Tetragonal WRhNiAg from first principles

WRhNiAg was derived from RuRhNiCu (Cmm2; itself made from NiCu3 by substitution) by replacing Cu by Ag, then replacing Ru by W.

Method
PBEsol: plane-wave DFT (our DFT code), gave the structure
HSE06: hybrid DFT (our DFT code), at the PBEsol geometry
PET-OMat-S: machine-learned potential, relaxed for itself
HSE12s: hybrid DFT (our DFT code), at the PBEsol geometry

Computing times, on virtual CPUs of a shared Intel Xeon server
Method | k-points | One run
PBEsol (our DFT code) | 16×16×4 | 6.6 min on 1 CPU
r2SCAN (VASP) | 16×16×4 | not given
HSE06 (our DFT code) | 13×13×3 | 4.6 min on 4 CPUs
HSE12s (our DFT code) | 13×13×3 | 3.6 min on 4 CPUs
RPA@r2SCAN (VASP) | n/a | not given
PET-OMat-S | n/a | under 1 s on 1 CPU
PBEsol+DMFT (w2dynamics) | 18×18×6 | not given
One run is the wall time to compute the 4-atom cell from scratch, at fixed geometry with those k-points, plus any analysis of its bands, orbitals and charges, which differs between methods. The RPA's time for a cell covers about twenty starts of its program, on the primitive cell and several k-meshes, which count as one run. DMFT's k-points and times are for primitive cells, which can have fewer atoms, and one run covers its bands and all the iterations of its loop.

The cell's proportions changed by 63% as it relaxed. The properties listed below are for a state with no moment on Ni. The Fermi velocity is from interpolated bands, which at times puts it 10 to 20% too low. HSE06 tends to make a metal's bands too wide and its moments too large, so a GGA is often nearer to measurement. HSE12s tends to make a metal's bands too wide and its moments too large, so a GGA is often nearer to measurement. HSE12s is a refit of the screened hybrid HSE06, with more exact exchange of half the range. The density of states is a broadened average over interpolated bands, and can be 20% or more from the value at the Fermi level itself.

Structure
The crystal is tetragonal, P4mm (No. 99), with a = 2.666 Å, c = 7.844 Å. Its sites are Ni 1a (0, 0, 0.004); Ag 1a (0, 0, 0.495); W 1b (1/2, 1/2, 0.776); Rh 1b (1/2, 1/2, 0.226).

Properties
Property | Method and value
Formation energy (eV/atom) | PBEsol gives 0.266, PET-OMat-S gives 0.281
Volume per atom (Å³) | PBEsol gives 13.94, PET-OMat-S gives 14.54
Bulk modulus (GPa) | PET-OMat-S gives 192
Density of states at E_F (states/eV per atom) | PBEsol gives 1.27, HSE06 gives 0.77, HSE12s gives 0.86
Mean Fermi velocity (10⁵ m/s) | PBEsol gives 2.6, HSE06 gives 4.1, HSE12s gives 4.0

It has no band gap in PBEsol, and the states at the Fermi level are mainly Rh d and Ni d. It has none in HSE06 or HSE12s either. Dynamical mean-field theory (PBEsol+DMFT in w2dynamics; U = 8.5 eV and J = 0.93 eV on Ni d; U = 4.5 eV and J = 0.67 eV on Rh d) describes the paramagnet at 600 K. Such results depend on U and J. The paramagnet is a Fermi liquid. It has a mass enhancement of 1.3 and no large unscreened d moment.

Stability
At 0 K, PET-OMat-S finds no imaginary vibration in a supercell of 64 atoms. In PBEsol it is unstable against its elements. The RPA's numerical error is about 5 meV per atom in a crystal with a clear gap and 15 in one without, or at times three times that, so it doesn't resolve smaller differences. Its formation energies count from magnetic elements whose own energies can be 0.1 to 0.2 eV per atom off. In RPA@r2SCAN (VASP), at the PBEsol geometry and so with some strain energy, this crystal's formation energy from the elements is 0.304 eV/atom.